Trigonal Ge3C from first principles

Ge3C was derived from Ge3Si (P-3m1; itself made from Ge by substitution) by replacing Si by C.

PBEsol: plane-wave DFT (GPAW), gave the structure
PET-OMat-S: machine-learned potential, relaxed for itself
r2SCAN+rVV10: meta-GGA DFT (VASP), relaxed for itself

Computing times, on virtual CPUs of a shared server
Method | k-points | One run
PBEsol (GPAW) | 11×11×3 | 76 s on 2 CPUs
r2SCAN+rVV10 (VASP) | 11×11×3 | not given
PET-OMat-S | n/a | under 1 s on 1 CPU
One run is the wall time to compute the 8-atom cell from scratch, at fixed geometry with those k-points, plus any analysis of its bands, orbitals and charges, which differs between methods.

The density of states is a broadened average over interpolated bands, and can be 20% or more from the value at the Fermi level itself. The formation energy's elemental references include diamond-cubic C.

The crystal is trigonal (P-3m1). Its primitive cell in JSON:
{"lattice_angstrom": [[3.6282, 0.0, 0.0], [-1.8141, 3.1421, 0.0], [0.0, 0.0, 12.2722]], "species": ["C", "C", "Ge", "Ge", "Ge", "Ge", "Ge", "Ge"], "fractional": [[0.0, 0.0, 0.9377], [0.0, 0.0, 0.0623], [0.0, 0.0, 0.4015], [0.0, 0.0, 0.5985], [0.3333, 0.6667, 0.3158], [0.6667, 0.3333, 0.6842], [0.6667, 0.3333, 0.8843], [0.3333, 0.6667, 0.1157]]}

Formation energy (eV/atom): PBEsol gives 0.539, PET-OMat-S gives 0.521, r2SCAN+rVV10 gives 0.547
Volume per atom (Å³): PBEsol gives 17.49, PET-OMat-S gives 17.99, r2SCAN+rVV10 gives 17.50
Bulk modulus (GPa): PET-OMat-S gives 69
Density of states at E_F (states/eV per atom): PBEsol gives 0.13, r2SCAN+rVV10 gives 0.05

It has no band gap in PBEsol. With 14×14×4 k-points in place of 11×11×3, PBEsol gives a density of states at E_F of 0.17 states/eV per atom.

At 0 K, PBEsol finds no imaginary vibration at the zone centre. In PBEsol it is unstable against its elements.